Relaxed structures: AuIn

In AuIn, every In atom was replaced by Ga, Sn or Bi. Each began in the structure of AuIn, and the atoms and the lattice relaxed within its symmetry.

AuGa (P3m1), relaxed in PBE (VASP):
{"group": "P3m1", "cell": {"a": 3.208, "c": 24.85}, "sites": [["Au", "1b", "1/3", "2/3", 0.8734], ["Au", "1c", "2/3", "1/3", 0.1209], ["Au", "1c", "2/3", "1/3", 0.4638], ["Au", "1c", "2/3", "1/3", 0.6266], ["Au", "1c", "2/3", "1/3", 0.7844], ["Au", "1c", "2/3", "1/3", 0.9626], ["Ga", "1b", "1/3", "2/3", 0.04], ["Ga", "1b", "1/3", "2/3", 0.2026], ["Ga", "1b", "1/3", "2/3", 0.3818], ["Ga", "1b", "1/3", "2/3", 0.5448], ["Ga", "1b", "1/3", "2/3", 0.7073], ["Ga", "1c", "2/3", "1/3", 0.2919]]}

AuSn (P3m1), unstable to distortion according to a learned potential, relaxed in PBE (VASP):
{"group": "P3m1", "cell": {"a": 4.279, "c": 19.064}, "sites": [["Au", "1b", "1/3", "2/3", 0.8716], ["Au", "1c", "2/3", "1/3", 0.1064], ["Au", "1c", "2/3", "1/3", 0.4755], ["Au", "1c", "2/3", "1/3", 0.6373], ["Au", "1c", "2/3", "1/3", 0.7944], ["Au", "1c", "2/3", "1/3", 0.9484], ["Sn", "1b", "1/3", "2/3", 0.0214], ["Sn", "1b", "1/3", "2/3", 0.1852], ["Sn", "1b", "1/3", "2/3", 0.3948], ["Sn", "1b", "1/3", "2/3", 0.558], ["Sn", "1b", "1/3", "2/3", 0.7217], ["Sn", "1c", "2/3", "1/3", 0.2852]]}

AuBi (P3m1), unstable to distortion according to a learned potential, relaxed in PBE (VASP):
{"group": "P3m1", "cell": {"a": 4.328, "c": 20.494}, "sites": [["Au", "1b", "1/3", "2/3", 0.8709], ["Au", "1c", "2/3", "1/3", 0.101], ["Au", "1c", "2/3", "1/3", 0.4749], ["Au", "1c", "2/3", "1/3", 0.6423], ["Au", "1c", "2/3", "1/3", 0.8021], ["Au", "1c", "2/3", "1/3", 0.9408], ["Bi", "1b", "1/3", "2/3", 0.0185], ["Bi", "1b", "1/3", "2/3", 0.1829], ["Bi", "1b", "1/3", "2/3", 0.3945], ["Bi", "1b", "1/3", "2/3", 0.5598], ["Bi", "1b", "1/3", "2/3", 0.7234], ["Bi", "1c", "2/3", "1/3", 0.2889]]}

AuBi (P3m1), held on the lattice of AuIn, relaxed in PBE (VASP):
{"group": "P3m1", "cell": {"a": 3.601, "c": 24.769}, "sites": [["Au", "1b", "1/3", "2/3", 0.8725], ["Au", "1c", "2/3", "1/3", 0.1074], ["Au", "1c", "2/3", "1/3", 0.471], ["Au", "1c", "2/3", "1/3", 0.6373], ["Au", "1c", "2/3", "1/3", 0.8019], ["Au", "1c", "2/3", "1/3", 0.9431], ["Bi", "1b", "1/3", "2/3", 0.0241], ["Bi", "1b", "1/3", "2/3", 0.1885], ["Bi", "1b", "1/3", "2/3", 0.3902], ["Bi", "1b", "1/3", "2/3", 0.554], ["Bi", "1b", "1/3", "2/3", 0.721], ["Bi", "1c", "2/3", "1/3", 0.289]]}
